Relaxed structures: Cs2PtBr6

Films of Cs2PtBr6 with (110) faces were cut to different thicknesses. Each has the bulk's composition, and bare surfaces. Indices refer to the conventional cell of the ordered crystal (Fm-3m). The in-plane lattice was held at the bulk's, and all atoms relaxed.

The (110) surface of Cs2PtBr6 (Fm-3m), 3.9 Å film, relaxed in r2SCAN (VASP):
9
Lattice="7.6369 0 0 0 10.8001 0 0 0 16.5503" pbc="T T F"
Br 2.072 5.4 6.493
Br 5.565 5.4 6.493
Br 3.818 2.901 8.275
Cs 0 3.051 8.275
Pt 3.818 5.4 8.275
Cs 0 7.749 8.275
Br 3.818 7.899 8.275
Br 2.072 5.4 10.057
Br 5.565 5.4 10.057

The (110) surface of Cs2PtBr6 (Fm-3m), 3.9 Å film, relaxed in PBE (VASP):
9
Lattice="7.8164 0 0 0 11.054 0 0 0 16.5503" pbc="T T F"
Br 2.147 5.527 6.485
Br 5.669 5.527 6.485
Br 3.908 3.012 8.275
Cs 0 3.201 8.275
Pt 3.908 5.527 8.275
Cs 0 7.853 8.275
Br 3.908 8.042 8.275
Br 2.147 5.527 10.065
Br 5.669 5.527 10.065

The (110) surface of Cs2PtBr6 (Fm-3m), 7.8 Å film, relaxed in r2SCAN (VASP):
18
Lattice="7.6369 0 0 0 10.8001 0 0 0 20.4504" pbc="T T F"
Br 2.065 5.4 6.642
Br 5.572 5.4 6.642
Cs 0 2.858 8.407
Br 3.818 2.906 8.381
Pt 3.818 5.4 8.395
Cs 0 7.942 8.407
Br 3.818 7.894 8.381
Br 2.063 5.4 10.191
Br 5.574 5.4 10.191
Br 1.756 0 10.26
Br 5.881 0 10.26
Cs 3.818 2.542 12.044
Cs 3.818 8.259 12.044
Pt 0 0 12.055
Br 0 2.494 12.07
Br 0 8.306 12.07
Br 1.753 0 13.808
Br 5.883 0 13.808

The (110) surface of Cs2PtBr6 (Fm-3m), 7.8 Å film, relaxed in PBE (VASP):
18
Lattice="7.8164 0 0 0 11.054 0 0 0 20.4504" pbc="T T F"
Br 2.14 5.527 6.631
Br 5.676 5.527 6.631
Cs 0 2.983 8.407
Br 3.908 3.018 8.369
Pt 3.908 5.527 8.394
Br 3.908 8.036 8.369
Cs 0 8.071 8.407
Br 1.761 0 10.246
Br 6.056 0 10.246
Br 2.148 5.527 10.204
Br 5.669 5.527 10.204
Cs 3.908 2.544 12.043
Cs 3.908 8.51 12.043
Pt 0 0 12.056
Br 0 2.509 12.082
Br 0 8.545 12.082
Br 1.768 0 13.819
Br 6.048 0 13.819

The (110) surface of Cs2PtBr6 (Fm-3m), 11.7 Å film, relaxed in r2SCAN (VASP):
27
Lattice="7.6369 0 0 0 10.8001 0 0 0 24.3505" pbc="T T F"
Br 2.06 5.4 6.631
Br 5.577 5.4 6.631
Cs 0 2.863 8.434
Br 3.818 2.904 8.386
Pt 3.818 5.4 8.382
Cs 0 7.938 8.434
Br 3.818 7.896 8.386
Br 2.056 5.4 10.169
Br 5.581 5.4 10.169
Br 1.753 0 10.399
Br 5.884 0 10.399
Pt 0 0 12.175
Br 0 2.493 12.175
Cs 3.818 2.709 12.175
Cs 3.818 8.091 12.175
Br 0 8.307 12.175
Br 1.753 0 13.952
Br 5.884 0 13.952
Br 2.056 5.4 14.181
Br 5.581 5.4 14.181
Cs 0 2.863 15.916
Cs 0 7.938 15.916
Br 3.818 2.904 15.964
Pt 3.818 5.4 15.969
Br 3.818 7.896 15.964
Br 2.06 5.4 17.719
Br 5.577 5.4 17.719

The (110) surface of Cs2PtBr6 (Fm-3m), 11.7 Å film, relaxed in PBE (VASP):
27
Lattice="7.8164 0 0 0 11.054 0 0 0 24.3505" pbc="T T F"
Br 2.135 5.527 6.567
Br 5.681 5.527 6.567
Br 3.908 3.016 8.326
Pt 3.908 5.527 8.325
Br 3.908 8.038 8.326
Cs 0 2.988 8.394
Cs 0 8.066 8.394
Br 2.137 5.527 10.121
Br 5.68 5.527 10.121
Br 1.76 0 10.386
Br 6.056 0 10.386
Pt 0 0 12.175
Br 0 2.507 12.175
Cs 3.908 2.76 12.175
Cs 3.908 8.294 12.175
Br 0 8.547 12.175
Br 1.76 0 13.965
Br 6.056 0 13.965
Br 2.137 5.527 14.23
Br 5.68 5.527 14.23
Cs 0 2.988 15.956
Br 3.908 3.016 16.024
Pt 3.908 5.527 16.026
Br 3.908 8.038 16.024
Cs 0 8.066 15.956
Br 2.135 5.527 17.784
Br 5.681 5.527 17.784

The (110) surface of Cs2PtBr6 (Fm-3m), 15.6 Å film, relaxed in r2SCAN (VASP):
36
Lattice="7.6369 0 0 0 10.8001 0 0 0 28.2506" pbc="T T F"
Br 2.063 5.4 6.689
Br 5.574 5.4 6.689
Br 3.818 2.905 8.445
Pt 3.818 5.4 8.441
Br 3.818 7.895 8.445
Cs 0 2.863 8.474
Cs 0 7.937 8.474
Br 2.054 5.4 10.227
Br 5.582 5.4 10.227
Br 1.758 0 10.401
Br 5.879 0 10.401
Pt 0 0 12.174
Br 0 2.494 12.189
Cs 3.818 2.705 12.215
Cs 3.818 8.095 12.215
Br 0 8.306 12.189
Br 1.759 0 13.941
Br 5.878 0 13.941
Br 2.059 5.4 14.309
Br 5.578 5.4 14.309
Cs 0 2.695 16.036
Cs 0 8.105 16.036
Br 3.818 2.906 16.062
Pt 3.818 5.4 16.077
Br 3.818 7.894 16.062
Br 2.061 5.4 17.85
Br 5.576 5.4 17.85
Br 1.764 0 18.024
Br 5.873 0 18.024
Pt 0 0 19.809
Br 0 2.495 19.805
Cs 3.818 2.537 19.777
Br 0 8.305 19.805
Cs 3.818 8.263 19.777
Br 1.756 0 21.562
Br 5.881 0 21.562

The (110) surface of Cs2PtBr6 (Fm-3m), 15.6 Å film, relaxed in PBE (VASP):
36
Lattice="7.8164 0 0 0 11.054 0 0 0 28.2506" pbc="T T F"
Br 2.138 5.527 6.574
Br 5.679 5.527 6.574
Br 3.908 3.017 8.334
Pt 3.908 5.527 8.334
Br 3.908 8.037 8.334
Cs 0 2.984 8.382
Cs 0 8.07 8.382
Br 2.136 5.527 10.13
Br 5.68 5.527 10.13
Br 1.764 0 10.326
Br 6.053 0 10.326
Pt 0 0 12.112
Br 0 2.508 12.133
Br 0 8.546 12.133
Cs 3.908 2.762 12.166
Cs 3.908 8.292 12.166
Br 1.77 0 13.889
Br 6.046 0 13.889
Br 2.138 5.527 14.361
Br 5.678 5.527 14.361
Cs 0 2.765 16.085
Br 3.908 3.019 16.118
Pt 3.908 5.527 16.138
Br 3.908 8.035 16.118
Cs 0 8.289 16.085
Br 2.144 5.527 17.925
Br 5.672 5.527 17.925
Br 1.772 0 18.121
Br 6.044 0 18.121
Pt 0 0 19.917
Br 0 2.51 19.917
Cs 3.908 2.543 19.869
Br 0 8.544 19.917
Cs 3.908 8.511 19.869
Br 1.771 0 21.677
Br 6.046 0 21.677
